Relaxed structures: YV2Pd9

In YV2Pd9, one Pd atom in 18 (site 2 of 4) was replaced by Ag, In or Au. All runs used one cell of 24 atoms, in which the atoms and the lattice relaxed.

YV2Pd9 (P4/mmm), spin-polarized, relaxed in r2SCAN:
{"group": "P4/mmm", "cell": {"a": 3.944, "c": 11.885}, "sites": [["Pd", "1c", 0.5, 0.5, 0], ["Pd", "2e", 0, 0.5, 0.5], ["Pd", "2h", 0.5, 0.5, 0.3401], ["Pd", "4i", 0, 0.5, 0.1814], ["V", "2g", 0, 0, 0.3364], ["Y", "1a", 0, 0, 0]]}

Ag substituting for Pd (site 2 of 4) in YV2Pd9 (P4/mmm), 1 in 18, spin-polarized, relaxed in r2SCAN:
{"group": "Fmmm", "cell": {"a": 7.848, "b": 7.957, "c": 23.884}, "sites": [["Ag", "4b", 0, 0, 0.5], ["Pd", "4a", 0, 0, 0], ["Pd", "8d", 0.25, 0, 0.25], ["Pd", "8e", 0.25, 0.25, 0], ["Pd", "8i", 0, 0, 0.1605], ["Pd", "8i", 0, 0, 0.3406], ["Pd", "16j", 0.25, 0.25, 0.1595], ["Pd", "16n", 0.2497, 0, 0.0805], ["V", "16m", 0, 0.2428, 0.0837], ["Y", "8c", 0, 0.25, 0.25]]}

Ag substituting for Pd (site 2 of 4) in YV2Pd9 (P4/mmm), 1 in 18, spin-polarized, relaxed in PBEsol:
{"group": "Fmmm", "cell": {"a": 7.79, "b": 7.874, "c": 23.574}, "sites": [["Ag", "4b", 0, 0, 0.5], ["Pd", "4a", 0, 0, 0], ["Pd", "8d", 0.25, 0, 0.25], ["Pd", "8e", 0.25, 0.25, 0], ["Pd", "8i", 0, 0, 0.1599], ["Pd", "8i", 0, 0, 0.3414], ["Pd", "16j", 0.25, 0.25, 0.1591], ["Pd", "16n", 0.2489, 0, 0.0802], ["V", "16m", 0, 0.2421, 0.0834], ["Y", "8c", 0, 0.25, 0.25]]}

In substituting for Pd (site 2 of 4) in YV2Pd9 (P4/mmm), 1 in 18, spin-polarized, relaxed in r2SCAN:
{"group": "Fmmm", "cell": {"a": 7.84, "b": 8.036, "c": 23.97}, "sites": [["In", "4b", 0, 0, 0.5], ["Pd", "4a", 0, 0, 0], ["Pd", "8d", 0.25, 0, 0.25], ["Pd", "8e", 0.25, 0.25, 0], ["Pd", "8i", 0, 0, 0.1618], ["Pd", "8i", 0, 0, 0.3399], ["Pd", "16j", 0.25, 0.25, 0.1602], ["Pd", "16n", 0.2473, 0, 0.4188], ["V", "16m", 0, 0.2358, 0.0853], ["Y", "8c", 0, 0.25, 0.25]]}

In substituting for Pd (site 2 of 4) in YV2Pd9 (P4/mmm), 1 in 18, spin-polarized, relaxed in PBEsol:
{"group": "Fmmm", "cell": {"a": 7.775, "b": 7.935, "c": 23.709}, "sites": [["In", "4b", 0, 0, 0.5], ["Pd", "4a", 0, 0, 0], ["Pd", "8d", 0.25, 0, 0.25], ["Pd", "8e", 0.25, 0.25, 0], ["Pd", "8i", 0, 0, 0.1614], ["Pd", "8i", 0, 0, 0.3407], ["Pd", "16j", 0.25, 0.25, 0.1597], ["Pd", "16n", 0.2497, 0, 0.4192], ["V", "16m", 0, 0.2364, 0.0855], ["Y", "8c", 0, 0.25, 0.25]]}

Au substituting for Pd (site 2 of 4) in YV2Pd9 (P4/mmm), 1 in 18, spin-polarized, relaxed in r2SCAN:
{"group": "Fmmm", "cell": {"a": 7.874, "b": 7.929, "c": 23.879}, "sites": [["Au", "4b", 0, 0, 0.5], ["Pd", "4a", 0, 0, 0], ["Pd", "8d", 0.25, 0, 0.25], ["Pd", "8e", 0.25, 0.25, 0], ["Pd", "8i", 0, 0, 0.1602], ["Pd", "8i", 0, 0, 0.3404], ["Pd", "16j", 0.25, 0.25, 0.1596], ["Pd", "16n", 0.2488, 0, 0.0807], ["V", "16m", 0, 0.2454, 0.0834], ["Y", "8c", 0, 0.25, 0.25]]}

Au substituting for Pd (site 2 of 4) in YV2Pd9 (P4/mmm), 1 in 18, spin-polarized, relaxed in PBEsol:
{"group": "Fmmm", "cell": {"a": 7.814, "b": 7.856, "c": 23.567}, "sites": [["Au", "4b", 0, 0, 0.5], ["Pd", "4a", 0, 0, 0], ["Pd", "8d", 0.25, 0, 0.25], ["Pd", "8e", 0.25, 0.25, 0], ["Pd", "8i", 0, 0, 0.1598], ["Pd", "8i", 0, 0, 0.3412], ["Pd", "16j", 0.25, 0.25, 0.1592], ["Pd", "16n", 0.248, 0, 0.0803], ["V", "16m", 0, 0.2445, 0.0832], ["Y", "8c", 0, 0.25, 0.25]]}
